Relaxed structures: TaMo3CN

Films of TaMo3CN with (100) faces were cut to different thicknesses. Each has the bulk's composition, and bare surfaces. Indices refer to the conventional cell of the ordered crystal (Imm2). On the tetragonal axes of the simpler crystal in which Mo and Ta aren't told apart, (100) is of the type {100}. The in-plane lattice was held at the bulk's, and all atoms relaxed.

TaMo3CN (Imm2), relaxed in PBEsol (VASP):
{"group": "Imm2", "cell": {"a": 4.269, "b": 4.303, "c": 8.001}, "sites": [["C", "2a", 0, 0, 0.5006], ["Mo", "2a", 0, 0, 0.2395], ["Mo", "2a", 0, 0, 0.7591], ["Mo", "2b", 0, 0.5, 0.0095], ["N", "2b", 0, 0.5, 0.7512], ["Ta", "2b", 0, 0.5, 0.49]]}

The (100) surface of TaMo3CN (Imm2), 4.3 Å film, relaxed in r2SCAN (VASP):
12
Lattice="4.3324 0 0 0 8.0096 0 0 0 15.1326" pbc="T T F"
C 2.166 0.137 6.119
N 0 5.903 6.389
Ta 0 0.027 6.486
Mo 2.166 6.026 6.567
Mo 2.166 2.14 6.686
Mo 0 3.789 6.779
Mo 0 6.144 8.447
Mo 2.166 7.794 8.354
Mo 0 2.021 8.566
Ta 2.166 4.032 8.647
N 2.166 1.898 8.744
C 0 4.142 9.013

The (100) surface of TaMo3CN (Imm2), 4.3 Å film, relaxed in PBEsol (VASP):
12
Lattice="4.3031 0 0 0 7.9996 0 0 0 15.1326" pbc="T T F"
C 2.152 0.123 6.149
N 0 5.895 6.402
Ta 0 0.029 6.509
Mo 2.152 6.006 6.58
Mo 2.152 2.13 6.691
Mo 0 3.816 6.776
Mo 0 6.13 8.441
Mo 2.152 7.816 8.357
Mo 0 2.006 8.552
Ta 2.152 4.028 8.624
N 2.152 1.896 8.731
C 0 4.123 8.983

The (100) surface of TaMo3CN (Imm2), 6.4 Å film, relaxed in r2SCAN (VASP):
18
Lattice="4.3324 0 0 0 8.0096 0 0 0 17.2652" pbc="T T F"
C 2.166 0.115 6.267
N 0 5.913 6.369
Ta 0 8.001 6.523
Mo 2.166 2.175 6.631
Mo 0 3.815 6.632
Mo 2.166 6.042 6.553
Mo 0 1.76 8.633
N 2.166 1.991 8.633
C 0 3.962 8.633
Ta 2.166 4.228 8.633
Mo 0 6.094 8.633
Mo 2.166 7.937 8.633
Mo 2.166 2.175 10.635
Mo 0 3.815 10.634
Mo 2.166 6.042 10.713
Ta 0 8.001 10.743
N 0 5.913 10.896
C 2.166 0.115 10.999

The (100) surface of TaMo3CN (Imm2), 6.4 Å film, relaxed in PBEsol (VASP):
18
Lattice="4.3031 0 0 0 7.9996 0 0 0 17.2652" pbc="T T F"
C 2.152 0.107 6.294
N 0 5.909 6.4
Mo 2.152 2.158 6.644
Mo 0 3.83 6.646
Mo 2.152 6.039 6.575
Ta 0 7.995 6.552
Mo 0 1.78 8.633
N 2.152 1.985 8.633
C 0 3.95 8.633
Ta 2.152 4.204 8.633
Mo 0 6.059 8.633
Mo 2.152 7.94 8.633
Mo 2.152 2.158 10.622
Mo 0 3.83 10.619
Mo 2.152 6.039 10.69
Ta 0 7.995 10.713
N 0 5.909 10.865
C 2.152 0.107 10.972

The (100) surface of TaMo3CN (Imm2), 8.5 Å film, relaxed in r2SCAN (VASP):
24
Lattice="4.3324 0 0 0 8.0096 0 0 0 19.3978" pbc="T T F"
C 2.166 0.118 6.239
N 0 5.908 6.313
Ta 0 7.998 6.523
Mo 2.166 2.152 6.646
Mo 2.166 6.032 6.562
Mo 0 3.858 6.65
Mo 0 6.141 8.542
Mo 0 1.833 8.622
Mo 2.166 7.91 8.589
N 2.166 1.995 8.653
C 0 3.976 8.667
Ta 2.166 4.141 8.651
Ta 0 0.136 10.747
N 0 6 10.745
C 2.166 7.981 10.73
Mo 0 3.905 10.809
Mo 2.166 5.838 10.776
Mo 2.166 2.137 10.856
Mo 2.166 7.863 12.748
Mo 0 2.027 12.836
Mo 0 6.156 12.752
Ta 2.166 3.993 12.875
N 2.166 1.903 13.085
C 0 4.123 13.158

The (100) surface of TaMo3CN (Imm2), 8.5 Å film, relaxed in PBEsol (VASP):
24
Lattice="4.3031 0 0 0 7.9996 0 0 0 19.3978" pbc="T T F"
C 2.152 0.11 6.269
N 0 5.91 6.355
Mo 2.152 6.032 6.589
Ta 0 7.995 6.555
Mo 2.152 2.138 6.669
Mo 0 3.868 6.674
Mo 0 1.851 8.64
Mo 0 6.102 8.561
Mo 2.152 7.915 8.597
N 2.152 1.986 8.666
C 0 3.968 8.681
Ta 2.152 4.123 8.667
Ta 0 0.123 10.731
N 0 5.986 10.731
C 2.152 7.968 10.717
Mo 2.152 2.102 10.836
Mo 0 3.915 10.801
Mo 2.152 5.851 10.758
Mo 0 6.138 12.729
Mo 2.152 7.868 12.723
Mo 0 2.032 12.809
Ta 2.152 3.995 12.843
N 2.152 1.91 13.043
C 0 4.109 13.128
